Monoclinic Sb6S2Se2Te5 from first principles

The starting structure is that of Sb2Te3 (R-3m), with 2/9 of the Te replaced by Se and 2/9 of the Te replaced by S in one ordered arrangement.

Method
VASP relaxed the cell in r2SCAN+D3(BJ), with PBE PAW potentials (S, Se, Sb, Te), a 450 eV cutoff, Gaussian smearing of 0.1 eV. That geometry also served for the hybrid HSE06+D3(BJ) (VASP). A copy was also relaxed with rev-vdW-DF2 (VASP).

Computing times, on virtual CPUs of a shared Intel Xeon server
Method | k-points | One run
r2SCAN+D3(BJ) (VASP) | 7×3×7 | not given
r2SCAN+D3(BJ) (GPAW) | 7×3×7 | 40 min on 8 CPUs
rev-vdW-DF2 (VASP) | 7×3×7 | not given
TM (VASP) | 7×3×7 | not given
HSE06+D3(BJ) (VASP) | 4×2×4 | not given
One run is the wall time to compute the 15-atom cell from scratch, at fixed geometry with those k-points, plus any analysis of its bands, orbitals and charges, which differs between methods.

Spin-orbit coupling is left out of the properties listed below, though the crystal holds Sb and Te. The formation energy's elemental references include the S8 molecule.

Properties
Property | Method and value
Band gap (eV) | r2SCAN+D3(BJ) gives 0.37, HSE06+D3(BJ) gives 0.54, rev-vdW-DF2 gives 0.07
Formation energy (eV/atom) | r2SCAN+D3(BJ) gives −0.190, rev-vdW-DF2 gives −0.197
Volume per atom (Å³) | r2SCAN+D3(BJ) gives 30.00, rev-vdW-DF2 gives 30.06

In r2SCAN+D3(BJ) the gap is indirect; the valence edge is mainly Te p and Sb s.

Structure
The crystal is monoclinic (C2/m). Its primitive cell in extended XYZ format, in Å:
15
Lattice="0 4.1374 0 -2.4768 0 10.1852 10.7051 -2.0687 -0.1078" pbc="T T T"
S 4.803 2.069 3.148
S 3.426 0 6.929
Se 7.13 2.069 0.032
Se 1.098 0 10.045
Sb 2.551 2.069 1.846
Sb 2.331 2.069 8.308
Sb 9.526 2.069 1.897
Sb -1.298 0 8.18
Sb 5.897 0 1.77
Sb 5.677 0 8.232
Te -0.015 2.069 6.459
Te 6.853 2.069 6.459
Te 1.375 0 3.619
Te 8.243 0 3.619
Te 0 2.069 0